Crystal record: Sc2IrNi2Pt (C2/c)

Sc2IrNi2Pt was modelled from Sc2IrNi3 (R-3m) by replacing 33.3% of the Ni by Pt in an ordered pattern, then rearranging the Pt and Ni atoms into a pattern of space group C2/c.

Our DFT code relaxed the cell in r2SCAN, with our DFT code's soft PAW datasets, plane waves to 500 eV, Gaussian smearing of 0.1 eV. That geometry also served for the hybrid HSE06 (our DFT code). A copy was also relaxed with PBEsol (our DFT code).

Computing times, on virtual CPUs of a shared AMD EPYC server
Method | k-points | One run
r2SCAN (our DFT code) | 8×8×4 | 2.7 min on 1 CPU
r2SCAN (VASP) | 8×8×4 | not given
PBEsol (our DFT code) | 8×8×4 | 92 s on 1 CPU
r2SCAN (our DFT code, second run) | 8×8×4 | 2.1 min on 2 CPUs
HSE12s (our DFT code) | 8×8×4 | 6.2 min on 12 CPUs
HSE06 (our DFT code) | 8×8×4 | 5.9 min on 12 CPUs
One run is the wall time to compute the 12-atom cell from scratch, at fixed geometry with those k-points, plus any analysis of its bands, orbitals and charges, which differs between methods.

The properties listed below are for a state with no moment on Ni. HSE06 tends to make a metal's bands too wide and its moments too large, so a GGA is often nearer to measurement. The density of states is a broadened average over interpolated bands, and can be 20% or more from the value at the Fermi level itself. The k-mesh alone can make changes of about 3% in the density of states, so its trend here is hardly resolved.

Property | Method and value
Formation energy (eV/atom) | r2SCAN gives −0.787, PBEsol gives −0.751
Volume per atom (Å³) | r2SCAN gives 15.14, PBEsol gives 14.90
Bulk modulus (GPa) | PBEsol gives 190
Density of states within 0.4 eV of E_F (states/eV per atom) | r2SCAN gives 0.82, HSE06 gives 0.61, PBEsol gives 0.86
Shear modulus (GPa) | PBEsol gives 79
Debye temperature from elasticity (K) | PBEsol gives 363

It has no band gap in r2SCAN. It has none in HSE12s or HSE06 either.

At 0 K, PBEsol finds no imaginary vibration at the zone centre. In r2SCAN another ordering, of space group C2/m, lies 14 meV/atom lower.

Monoclinic, C2/c (No. 15), with a = 9.129 Å, b = 5.019 Å, c = 8.435 Å, β = 109.9°
Sc 8f (0.315, 0.253, 0.190)
Ni 4e (0, 0.224, 1/4), 4a (0, 0, 0)
Pt 4b (0, 1/2, 0)
Ir 4d (1/4, 3/4, 0)